Relaxed structures: MnCo2

Hydrostatic pressure was applied to MnCo2. The atoms and the lattice relaxed at each pressure.

MnCo2 (P-3m1), relaxed in r2SCAN (VASP):
{"group": "P-3m1", "cell": {"a": 2.418, "c": 5.958}, "sites": [["Co", "2d", "1/3", "2/3", 0.6706], ["Mn", "1a", 0, 0, 0]]}

MnCo2 (P-3m1), relaxed in PW91 (SIESTA):
{"group": "P-3m1", "cell": {"a": 2.45, "c": 6.018}, "sites": [["Co", "2d", "1/3", "2/3", 0.6711], ["Mn", "1a", 0, 0, 0]]}

MnCo2 (P-3m1), at 2.5 GPa, relaxed in LDA (VASP):
{"group": "P-3m1", "cell": {"a": 2.387, "c": 5.867}, "sites": [["Co", "2d", "1/3", "2/3", 0.6704], ["Mn", "1a", 0, 0, 0]]}

MnCo2 (P-3m1), at 2.5 GPa, relaxed in PBEsol (Quantum ESPRESSO):
{"group": "P-3m1", "cell": {"a": 2.408, "c": 5.921}, "sites": [["Co", "2d", "1/3", "2/3", 0.6706], ["Mn", "1a", 0, 0, 0]]}

MnCo2 (P-3m1), at 2.5 GPa, relaxed in r2SCAN (VASP):
{"group": "P-3m1", "cell": {"a": 2.411, "c": 5.941}, "sites": [["Co", "2d", "1/3", "2/3", 0.6704], ["Mn", "1a", 0, 0, 0]]}

MnCo2 (P-3m1), at 2.5 GPa, relaxed in PW91 (SIESTA):
{"group": "P-3m1", "cell": {"a": 2.443, "c": 5.997}, "sites": [["Co", "2d", "1/3", "2/3", 0.6708], ["Mn", "1a", 0, 0, 0]]}

MnCo2 (P-3m1), at 5 GPa, relaxed in LDA (VASP):
{"group": "P-3m1", "cell": {"a": 2.381, "c": 5.853}, "sites": [["Co", "2d", "1/3", "2/3", 0.6703], ["Mn", "1a", 0, 0, 0]]}

MnCo2 (P-3m1), at 5 GPa, relaxed in PBEsol (Quantum ESPRESSO):
{"group": "P-3m1", "cell": {"a": 2.402, "c": 5.905}, "sites": [["Co", "2d", "1/3", "2/3", 0.6704], ["Mn", "1a", 0, 0, 0]]}

MnCo2 (P-3m1), at 5 GPa, relaxed in r2SCAN (VASP):
{"group": "P-3m1", "cell": {"a": 2.405, "c": 5.925}, "sites": [["Co", "2d", "1/3", "2/3", 0.6703], ["Mn", "1a", 0, 0, 0]]}

MnCo2 (P-3m1), at 5 GPa, relaxed in PW91 (SIESTA):
{"group": "P-3m1", "cell": {"a": 2.435, "c": 5.984}, "sites": [["Co", "2d", "1/3", "2/3", 0.6707], ["Mn", "1a", 0, 0, 0]]}

MnCo2 (P-3m1), at 7.5 GPa, relaxed in LDA (VASP):
{"group": "P-3m1", "cell": {"a": 2.376, "c": 5.839}, "sites": [["Co", "2d", "1/3", "2/3", 0.6702], ["Mn", "1a", 0, 0, 0]]}

MnCo2 (P-3m1), at 7.5 GPa, relaxed in PBEsol (Quantum ESPRESSO):
{"group": "P-3m1", "cell": {"a": 2.396, "c": 5.89}, "sites": [["Co", "2d", "1/3", "2/3", 0.6703], ["Mn", "1a", 0, 0, 0]]}

MnCo2 (P-3m1), at 7.5 GPa, relaxed in r2SCAN (VASP):
{"group": "P-3m1", "cell": {"a": 2.398, "c": 5.909}, "sites": [["Co", "2d", "1/3", "2/3", 0.6701], ["Mn", "1a", 0, 0, 0]]}

MnCo2 (P-3m1), at 7.5 GPa, relaxed in PW91 (SIESTA):
{"group": "P-3m1", "cell": {"a": 2.427, "c": 5.968}, "sites": [["Co", "2d", "1/3", "2/3", 0.6706], ["Mn", "1a", 0, 0, 0]]}
